Relaxed structures: NbW

Films of NbW with (010) faces were cut to different thicknesses. Each has the bulk's composition, and bare surfaces. Indices refer to the conventional cell of the ordered crystal (Cmme). On the cubic axes of the simpler crystal in which Nb and W aren't told apart, (010) is of the type {110}. The in-plane lattice was held at the bulk's, and all atoms relaxed.

The (010) surface of NbW (Cmme), 4.5 Å film, relaxed in PBEsol (VASP):
8
Lattice="9.1017 0 0 0 3.1909 0 0 0 15.2687" pbc="T T F"
Nb 5.689 0 6.49
Nb 3.412 1.595 6.49
W 1.152 0 6.648
W 7.949 1.595 6.648
W 7.949 0 8.62
W 1.152 1.595 8.62
Nb 3.412 0 8.779
Nb 5.689 1.595 8.779

The (010) surface of NbW (Cmme), 6.8 Å film, relaxed in PBEsol (VASP):
12
Lattice="9.1017 0 0 0 3.1909 0 0 0 17.5374" pbc="T T F"
Nb 5.768 0 6.473
Nb 3.334 1.595 6.473
W 1.08 0 6.6
W 8.022 1.595 6.6
Nb 3.391 0 8.769
W 7.979 0 8.769
W 1.123 1.595 8.769
Nb 5.71 1.595 8.769
W 1.08 0 10.937
W 8.022 1.595 10.937
Nb 5.768 0 11.065
Nb 3.334 1.595 11.065

The (010) surface of NbW (Cmme), 9.1 Å film, relaxed in PBEsol (VASP):
16
Lattice="9.1017 0 0 0 3.1909 0 0 0 19.8061" pbc="T T F"
Nb 5.795 0 6.484
Nb 3.307 1.595 6.484
W 1.074 0 6.6
W 8.028 1.595 6.6
Nb 3.376 0 8.741
Nb 5.726 1.595 8.741
W 7.996 0 8.771
W 1.106 1.595 8.771
W 1.106 0 11.035
W 7.996 1.595 11.035
Nb 5.726 0 11.066
Nb 3.376 1.595 11.066
W 8.028 0 13.206
W 1.074 1.595 13.206
Nb 3.307 0 13.322
Nb 5.795 1.595 13.322
